Relaxed structures: Si3N4

One point defect at a time was put into Si3N4: N vacancy (site 1 of 2); Si vacancy; Li interstitial. The perfect cell has 42 atoms. Its lattice was held, and the atoms relaxed.

A neutral Si vacancy in Si3N4 (P63/m), 42-atom cell, spin-polarized, relaxed in PBEsol (VASP):
41
Lattice="7.627 0 0 -3.8135 6.6052 0 0 0 8.7334" pbc="T T T"
N -1.42 6.451 0.643
Si 5.16 1.161 0.721
Si 2.203 1.512 0.733
N -1.046 2.17 0.713
N 3.792 2.22 0.717
Si 4.056 3.941 0.736
N 2.474 4.684 0.723
N 5.23 0.235 2.183
N 1.338 1.979 2.183
Si -0.276 2.667 2.183
N 0.111 4.343 2.183
N 4.895 4.256 2.183
Si 1.644 5.134 2.183
Si 5.16 1.161 3.646
Si 2.203 1.512 3.633
Si 4.056 3.941 3.63
N 2.474 4.684 3.644
N -1.046 2.17 3.654
N 3.792 2.22 3.65
N -1.42 6.451 3.723
N 5.219 0.209 5.1
N 1.371 1.996 5.102
Si -0.224 2.676 5.094
N 0.012 4.399 5.069
N 4.85 4.392 5.106
Si 1.609 5.091 5.092
Si -1.393 5.446 5.061
Si 5.183 1.16 6.55
Si 2.207 1.485 6.55
N -1.04 2.19 6.55
N 3.796 2.192 6.55
Si 4.027 3.912 6.55
N 2.44 4.636 6.55
N -1.419 6.366 6.55
N 5.219 0.209 8
N 1.371 1.996 7.998
Si -0.224 2.676 8.007
N 0.012 4.399 8.031
N 4.85 4.392 7.994
Si 1.609 5.091 8.008
Si -1.393 5.446 8.04
